Relaxed structures: TlIn

Films of TlIn with (110) faces were cut to different thicknesses. Each has the bulk's composition, and bare surfaces. Indices refer to the conventional cell of the ordered crystal (Imma). On the cubic axes of the simpler crystal in which In and Tl aren't told apart, (110) is of the type {111}. The in-plane lattice was held at the bulk's, and all atoms relaxed.

The (110) surface of TlIn (Imma), 5.6 Å film, relaxed in PBE (GPAW):
8
Lattice="6.8885 -0.0053 0 -3.4404 5.9678 0 0 0 15.8142" pbc="T T F"
Tl 1.754 0.999 6.024
Tl 5.242 0.95 6.415
In -0.081 3.922 6.742
In 3.601 3.96 6.677
In 3.412 0.091 9.137
In 1.775 2.849 9.072
Tl 6.873 0.007 9.399
Tl -1.674 2.982 9.791

The (110) surface of TlIn (Imma), 8.4 Å film, relaxed in PBE (GPAW):
12
Lattice="6.8885 -0.0053 0 -3.4404 5.9678 0 0 0 18.6284" pbc="T T F"
Tl 1.798 0.903 6.34
Tl 5.243 1.149 6.285
In 3.403 4.007 6.589
In 0.174 4.067 6.664
Tl -1.686 2.964 9.314
In 1.758 2.962 9.314
Tl -3.407 5.948 9.314
In 0.038 5.946 9.314
In 0.113 1.917 12.039
In 3.342 1.856 11.964
Tl -1.727 4.775 12.343
Tl 1.717 5.02 12.288

The (110) surface of TlIn (Imma), 11.3 Å film, relaxed in PBE (GPAW):
16
Lattice="6.8885 -0.0053 0 -3.4404 5.9678 0 0 0 21.4426" pbc="T T F"
Tl 5.225 1.018 6.401
Tl 1.791 0.938 6.499
In 3.444 3.927 6.747
In 0.102 3.981 6.838
In 3.479 0.036 9.368
Tl -1.69 2.934 9.418
In 1.756 2.886 9.425
Tl 3.449 5.954 9.352
In 3.426 1.921 12.018
Tl 1.746 4.925 12.025
In 0.096 1.992 12.075
Tl -1.648 4.923 12.091
In 5.2 1.033 14.605
In 3.486 3.903 14.695
Tl 1.72 0.979 14.943
Tl 0.077 3.995 15.042
